Relaxed structures: NiTeO

In NiTeO, every Ni atom was replaced by Co or Pt. Each began in the structure of NiTeO, and the atoms and the lattice relaxed within its symmetry.

NiTeO (P4/nmm), relaxed in PBEsol (VASP) (doubtful):
{"group": "P4/nmm", "origin": 2, "cell": {"a": 3.743, "c": 7.483}, "sites": [["Ni", "2c", 0.25, 0.25, 0.9375], ["O", "2a", 0.25, 0.75, 0], ["Te", "2c", 0.25, 0.25, 0.6021]]}

NiTeO (P4/nmm), relaxed in r2SCAN (VASP):
{"group": "P4/nmm", "origin": 2, "cell": {"a": 3.778, "c": 7.486}, "sites": [["Ni", "2c", 0.25, 0.25, 0.9432], ["O", "2a", 0.25, 0.75, 0], ["Te", "2c", 0.25, 0.25, 0.5982]]}

NiTeO (P4/nmm), relaxed in OFR2 (VASP):
{"group": "P4/nmm", "origin": 2, "cell": {"a": 3.755, "c": 7.455}, "sites": [["Ni", "2c", 0.25, 0.25, 0.9392], ["O", "2a", 0.25, 0.75, 0], ["Te", "2c", 0.25, 0.25, 0.6002]]}

CoTeO (P4/nmm), relaxed in r2SCAN (VASP):
{"group": "P4/nmm", "origin": 2, "cell": {"a": 3.682, "c": 7.849}, "sites": [["Co", "2c", 0.25, 0.25, 0.9448], ["O", "2a", 0.25, 0.75, 0], ["Te", "2c", 0.25, 0.25, 0.6331]]}

CoTeO (P4/nmm), relaxed in OFR2 (VASP):
{"group": "P4/nmm", "origin": 2, "cell": {"a": 3.661, "c": 7.735}, "sites": [["Co", "2c", 0.25, 0.25, 0.9431], ["O", "2a", 0.25, 0.75, 0], ["Te", "2c", 0.25, 0.25, 0.6295]]}

PtTeO (P4/mmm), unstable to distortion according to a learned potential, relaxed in r2SCAN (VASP):
{"group": "P4/mmm", "cell": {"a": 3.112, "c": 5.378}, "sites": [["O", "1a", 0, 0, 0], ["Pt", "1c", 0.5, 0.5, 0], ["Te", "1d", 0.5, 0.5, 0.5]]}

PtTeO (P4/mmm), unstable to distortion according to a learned potential, relaxed in OFR2 (VASP):
{"group": "P4/mmm", "cell": {"a": 3.1, "c": 5.337}, "sites": [["O", "1a", 0, 0, 0], ["Pt", "1c", 0.5, 0.5, 0], ["Te", "1d", 0.5, 0.5, 0.5]]}

PtTeO (P4/nmm), held on the lattice of NiTeO, relaxed in PBEsol (VASP):
{"group": "P4/nmm", "origin": 2, "cell": {"a": 3.744, "c": 7.481}, "sites": [["O", "2a", 0.25, 0.75, 0], ["Pt", "2c", 0.25, 0.25, 0.8923], ["Te", "2c", 0.25, 0.25, 0.5664]]}

PtTeO (P4/nmm), held on the lattice of NiTeO, relaxed in r2SCAN (VASP):
{"group": "P4/nmm", "origin": 2, "cell": {"a": 3.778, "c": 7.489}, "sites": [["O", "2a", 0.25, 0.75, 0], ["Pt", "2c", 0.25, 0.25, 0.8945], ["Te", "2c", 0.25, 0.25, 0.5663]]}

PtTeO (P4/nmm), held on the lattice of NiTeO, relaxed in OFR2 (VASP):
{"group": "P4/nmm", "origin": 2, "cell": {"a": 3.754, "c": 7.461}, "sites": [["O", "2a", 0.25, 0.75, 0], ["Pt", "2c", 0.25, 0.25, 0.8913], ["Te", "2c", 0.25, 0.25, 0.5646]]}
